Relaxed structures: SiO2

In SiO2 at 6 GPa, every Si atom was replaced by C, Ti, Ge or Sn. Each began in the structure of SiO2, and the atoms and the lattice relaxed at 6 GPa within its symmetry.

CO2 (P6222), at 6 GPa, relaxed in PBE (GPAW):
{"group": "P6_222", "cell": {"a": 4.246, "c": 4.635}, "sites": [["C", "3c", 0, 0.5, "2/3"], ["O", "6j", 0.1887, 0.3774, 0.5]]}

TiO2 (P6222), at 6 GPa, relaxed in PBE (GPAW):
{"group": "P6_222", "cell": {"a": 5.57, "c": 6.263}, "sites": [["O", "6j", 0.2044, 0.4087, 0.5], ["Ti", "3c", 0, 0.5, "2/3"]]}

GeO2 (P6222), at 6 GPa, relaxed in PBE (GPAW) (doubtful):
{"group": "P6_222", "cell": {"a": 5.252, "c": 6.016}, "sites": [["Ge", "3c", 0, 0.5, "2/3"], ["O", "6j", 0.1869, 0.3738, 0.5]]}
